Relaxed structures: PtPdNiGa

Superlattices of PtPdNiGa and PtPdNiAl were built with (001) interfaces. Each has n planes of Ga and then n of Al, and n was varied. Indices refer to the conventional cell of the ordered crystal (Pmmm). On the tetragonal axes of the simpler crystal in which Ni and Ga aren't told apart, (001) is of the type {100}. Each stands free: its atoms and lattice relaxed, so the two kinds of layer share one in-plane lattice. The two pure crystals are given unstrained, in the same structure.

PtPdNiGa (Pmmm), spin-polarized, relaxed in HSE06 (our DFT code):
{"group": "Pmmm", "cell": {"a": 3.539, "b": 3.927, "c": 4.018}, "sites": [["Ga", "1g", 0, 0.5, 0.5], ["Ni", "1a", 0, 0, 0], ["Pd", "1f", 0.5, 0.5, 0], ["Pt", "1d", 0.5, 0, 0.5]]}

PtPdNiGa (Pmmm), spin-polarized, relaxed in HISS (our DFT code):
{"group": "Pmmm", "cell": {"a": 3.509, "b": 3.919, "c": 4.042}, "sites": [["Ga", "1g", 0, 0.5, 0.5], ["Ni", "1a", 0, 0, 0], ["Pd", "1f", 0.5, 0.5, 0], ["Pt", "1d", 0.5, 0, 0.5]]}

Pt2Pd2Ni2AlGa (Pmmm), 1 + 1 superlattice, spin-polarized, unstable to distortion according to a learned potential, relaxed in r2SCAN (our DFT code) (doubtful):
{"group": "Pmmm", "cell": {"a": 3.567, "b": 3.912, "c": 7.766}, "sites": [["Al", "1e", 0, 0.5, 0], ["Ga", "1g", 0, 0.5, 0.5], ["Ni", "2q", 0, 0, 0.2481], ["Pd", "1b", 0.5, 0, 0], ["Pd", "1d", 0.5, 0, 0.5], ["Pt", "2t", 0.5, 0.5, 0.2471]]}

Pt2Pd2Ni2AlGa (Pmmm), 1 + 1 superlattice, spin-polarized, unstable to distortion according to a learned potential, relaxed in HSE06 (our DFT code) (doubtful):
{"group": "Pmmm", "cell": {"a": 3.52, "b": 4.014, "c": 7.842}, "sites": [["Al", "1e", 0, 0.5, 0], ["Ga", "1g", 0, 0.5, 0.5], ["Ni", "2q", 0, 0, 0.2485], ["Pd", "1b", 0.5, 0, 0], ["Pd", "1d", 0.5, 0, 0.5], ["Pt", "2t", 0.5, 0.5, 0.2465]]}

Pt2Pd2Ni2AlGa (Pmmm), 1 + 1 superlattice, spin-polarized, unstable to distortion according to a learned potential, relaxed in HISS (our DFT code) (doubtful):
{"group": "Pmmm", "cell": {"a": 3.499, "b": 4.032, "c": 7.824}, "sites": [["Al", "1e", 0, 0.5, 0], ["Ga", "1g", 0, 0.5, 0.5], ["Ni", "2q", 0, 0, 0.2487], ["Pd", "1b", 0.5, 0, 0], ["Pd", "1d", 0.5, 0, 0.5], ["Pt", "2t", 0.5, 0.5, 0.247]]}

Pt2Pd2Ni2AlGa (Pmmm), 2 + 2 superlattice, spin-polarized, relaxed in PBEsol (VASP):
{"group": "Pmmm", "cell": {"a": 3.569, "b": 3.861, "c": 15.484}, "sites": [["Al", "2r", 0, 0.5, 0.1251], ["Ga", "2r", 0, 0.5, 0.3751], ["Ni", "1a", 0, 0, 0], ["Ni", "1c", 0, 0, 0.5], ["Ni", "2q", 0, 0, 0.2486], ["Pd", "2s", 0.5, 0, 0.1243], ["Pd", "2s", 0.5, 0, 0.3743], ["Pt", "1f", 0.5, 0.5, 0], ["Pt", "1h", 0.5, 0.5, 0.5], ["Pt", "2t", 0.5, 0.5, 0.2483]]}

Pt2Pd2Ni2AlGa (Pmmm), 2 + 2 superlattice, spin-polarized, relaxed in r2SCAN (our DFT code) (doubtful):
{"group": "Pmmm", "cell": {"a": 3.569, "b": 3.913, "c": 15.523}, "sites": [["Al", "2r", 0, 0.5, 0.125], ["Ga", "2r", 0, 0.5, 0.3751], ["Ni", "1a", 0, 0, 0], ["Ni", "1c", 0, 0, 0.5], ["Ni", "2q", 0, 0, 0.2484], ["Pd", "2s", 0.5, 0, 0.1242], ["Pd", "2s", 0.5, 0, 0.3743], ["Pt", "1f", 0.5, 0.5, 0], ["Pt", "1h", 0.5, 0.5, 0.5], ["Pt", "2t", 0.5, 0.5, 0.248]]}

Pt2Pd2Ni2AlGa (Pmmm), 2 + 2 superlattice, spin-polarized, relaxed in HISS (our DFT code) (doubtful):
{"group": "Pmmm", "cell": {"a": 3.51, "b": 4.031, "c": 15.608}, "sites": [["Al", "2r", 0, 0.5, 0.1252], ["Ga", "2r", 0, 0.5, 0.3752], ["Ni", "1a", 0, 0, 0], ["Ni", "1c", 0, 0, 0.5], ["Ni", "2q", 0, 0, 0.2488], ["Pd", "2s", 0.5, 0, 0.1243], ["Pd", "2s", 0.5, 0, 0.3743], ["Pt", "1f", 0.5, 0.5, 0], ["Pt", "1h", 0.5, 0.5, 0.5], ["Pt", "2t", 0.5, 0.5, 0.2481]]}

PtPdNiAl (Pmmm), spin-polarized, relaxed in r2SCAN (our DFT code):
{"group": "Pmmm", "cell": {"a": 3.542, "b": 3.881, "c": 3.913}, "sites": [["Al", "1g", 0, 0.5, 0.5], ["Ni", "1a", 0, 0, 0], ["Pd", "1f", 0.5, 0.5, 0], ["Pt", "1d", 0.5, 0, 0.5]]}

PtPdNiAl (Pmmm), spin-polarized, relaxed in HSE06 (our DFT code):
{"group": "Pmmm", "cell": {"a": 3.506, "b": 3.911, "c": 4.007}, "sites": [["Al", "1g", 0, 0.5, 0.5], ["Ni", "1a", 0, 0, 0], ["Pd", "1f", 0.5, 0.5, 0], ["Pt", "1d", 0.5, 0, 0.5]]}

PtPdNiAl (Pmmm), spin-polarized, relaxed in HISS (our DFT code):
{"group": "Pmmm", "cell": {"a": 3.485, "b": 3.908, "c": 4.025}, "sites": [["Al", "1g", 0, 0.5, 0.5], ["Ni", "1a", 0, 0, 0], ["Pd", "1f", 0.5, 0.5, 0], ["Pt", "1d", 0.5, 0, 0.5]]}
